Computed properties of Ca2Ti2S3O3 (Fmm2)

This crystal was derived from CaTiO3 (I4/mcm) by replacing 50% of the O by S in an ordered pattern.

Structure relaxed by HSE06 in our DFT code. Also run on that structure: G0W0@HSE06 (VASP). Relaxed separately: r2SCAN (our DFT code).

Computing times, on virtual CPUs of a shared Intel Xeon server
Method | k-points | One run
HSE06 (our DFT code) | 8×8×8 | 7.5 min on 12 CPUs
HSE06 (VASP) | 3×3×3 | not given
r2SCAN (our DFT code) | 8×8×8 | 4 min on 1 CPU
r2SCAN+D3(BJ) (our DFT code) | 8×8×8 | 4.7 min on 2 CPUs
DD-r2SCANH (VASP) | 4×4×4 | not given
G0W0@HSE06 (VASP) | 3×3×3 | not given
evGW0@r2SCAN (VASP) | 3×3×3 | not given
One run is the wall time to compute the 10-atom cell from scratch, at fixed geometry with those k-points, plus any analysis of its bands, orbitals and charges, which differs between methods. One run of DD-r2SCANH (VASP) leaves out the run for its permittivity. Semilocal runs correct the energies, forces and stresses of HSE06 (VASP) for a coarse k-mesh, and a single run's time leaves them out.

The cell's proportions changed by 24% as it relaxed. A machine-learned potential finds that this structure, once disturbed, distorts and gains at least 10 meV per atom. The G0W0@HSE06 gap is rough, as its basis and k-mesh aren't fully converged. The formation energy's elemental references include the S8 molecule.

Property | HSE06 | G0W0@HSE06 | r2SCAN
Band gap (eV) | 1.61 | 2.28 | 0.91
Formation energy (eV/atom) | −2.433 | n/a | −2.570
Volume per atom (Å³) | 16.00 | n/a | 16.02

In HSE06 the gap is nearly direct; the valence edge is mainly S p; the conduction edge is mainly Ti d. The self-consistent evGW0@r2SCAN in the program VASP gives a band gap of 2.52 eV.

At 0 K, the machine-learned potential MACE-MPA-0 finds it unstable against strain.

The crystal is orthorhombic (Fmm2). Its primitive cell in fractional coordinates:
a, b, c = 6.408, 6.408, 6.366 Å; α, β, γ = 127.26°, 127.26°, 78.29°
S 0.8515 0.3515 0.203
S 0.7349 0.7349 0.9699
S 0.2349 0.2349 0.9699
O 0.3252 0.2043 0.5295
O 0.7043 0.8252 0.5295
O 0.2442 0.7442 0.9884
Ca 0.2973 0.7973 0.4639
Ca 0.6666 0.1666 0.4639
Ti 0.4565 0.4845 0.941
Ti 0.9845 0.9565 0.941

Ca has 3 O at 2.41 to 2.64 and 4 S at 2.89 to 2.93 Å; Ti has 2 O at 1.74 to 1.92 and 3 S at 2.38 to 2.49 Å.